Relaxed structures: Li2PbGeSe4

In Li2PbGeSe4, every Se atom was replaced by S or Te. Each began in the structure of Li2PbGeSe4, and the atoms and the lattice relaxed within its symmetry.

Li2PbGeSe4 (I-4), relaxed in PBEsol (VASP):
{"group": "I-4", "cell": {"a": 6.018, "c": 12.011}, "sites": [["Ge", "2b", 0, 0, 0.5], ["Li", "2a", 0, 0, 0], ["Li", "2c", 0, 0.5, 0.25], ["Pb", "2d", 0, 0.5, 0.75], ["Se", "8g", 0.201, 0.2592, 0.3906]]}

Li2PbGeS4 (I-4), relaxed in PBEsol (VASP):
{"group": "I-4", "cell": {"a": 5.743, "c": 11.416}, "sites": [["Ge", "2b", 0, 0, 0.5], ["Li", "2a", 0, 0, 0], ["Li", "2c", 0, 0.5, 0.25], ["Pb", "2d", 0, 0.5, 0.75], ["S", "8g", 0.1958, 0.2578, 0.3927]]}

Li2PbGeS4 (I-4), held on the lattice of Li2PbGeSe4, relaxed in PBEsol (VASP):
{"group": "I-4", "cell": {"a": 6.016, "c": 12.01}, "sites": [["Ge", "2b", 0, 0, 0.5], ["Li", "2a", 0, 0, 0], ["Li", "2c", 0, 0.5, 0.25], ["Pb", "2d", 0, 0.5, 0.75], ["S", "8g", 0.1962, 0.238, 0.3926]]}
